Sr3TiSn2O9 (P-3m1)

Sr3TiSn2O9 was modelled from Ba3TiSn2O9 (P-3m1) by replacing Ba by Sr.

Structure relaxed by r2SCAN in our DFT code. Relaxed separately: the hybrid HSE06 (our DFT code), PBEsol (our DFT code) and local-orbital LDA+U (SIESTA; U = 3.5 eV on Ti 3d).

Computing times, on virtual CPUs of a shared AMD EPYC server
Method | k-points | One run
r2SCAN (our DFT code) | 5×5×4 | 46 s on 1 CPU
PBEsol (our DFT code) | 5×5×4 | 29 s on 1 CPU
LDA+U (SIESTA) | 5×5×4 | not given
r2SCAN-L (VASP) | 5×5×4 | not given
r2SCAN+D3(BJ)-ATM (our DFT code) | 5×5×4 | 22 s on 1 CPU
RS-DDH (our DFT code) | 3×3×2 | 53 s on 1 CPU
HSE06 (our DFT code) | 3×3×3 | 55 s on 1 CPU
One run is the wall time to compute the 15-atom cell from scratch, at fixed geometry with those k-points, plus any analysis of its bands, orbitals and charges, which differs between methods. One run of RS-DDH (our DFT code) leaves out the run for its permittivity. Semilocal runs correct the energies, forces and stresses of HSE06 (our DFT code) for a coarse k-mesh, and a single run's time leaves them out.

A machine-learned potential finds that this structure, once disturbed, distorts and gains at least 13 meV per atom. The HSE06 k-mesh is coarse, which can put its gap about 0.05 eV off.

data_Sr3TiSn2O9
_symmetry_space_group_name_H-M 'P-3m1'
_symmetry_Int_Tables_number 164
_cell_length_a 5.669
_cell_length_b 5.669
_cell_length_c 6.948
_cell_angle_alpha 90
_cell_angle_beta 90
_cell_angle_gamma 120
loop_
_atom_site_label
_atom_site_fract_x
_atom_site_fract_y
_atom_site_fract_z
O1 0 0.5 0
O2 0.3259 0.163 0.3388
Ti1 0 0 0.5
Sn1 0.6667 0.3333 0.1712
Sr1 0 0 0
Sr2 0.3333 0.6667 0.3356

Ti has 6 O at 1.95 Å; Sn has 6 O at 2.02 to 2.04 Å.

At 0 K, r2SCAN finds it unstable, with imaginary vibration at the zone centre (down to 76i cm⁻¹).

Property | r2SCAN | HSE06 | PBEsol | LDA+U
Band gap (eV) | 3.54 | 4.79 | 3.03 | 3.00
Formation energy (eV/atom) | −2.786 | −2.586 | −2.603 | n/a
Volume per atom (Å³) | 12.89 | 12.81 | 12.83 | 12.71
Bulk modulus (GPa) | n/a | 176 | n/a | n/a
Harmonic-mean electron mass (m_e) | 1.205 | 0.691 | 0.521 | n/a
Harmonic-mean hole mass (m_e) | n/a | 1.05 | n/a | n/a

In r2SCAN the gap is indirect; the valence edge is mainly O p.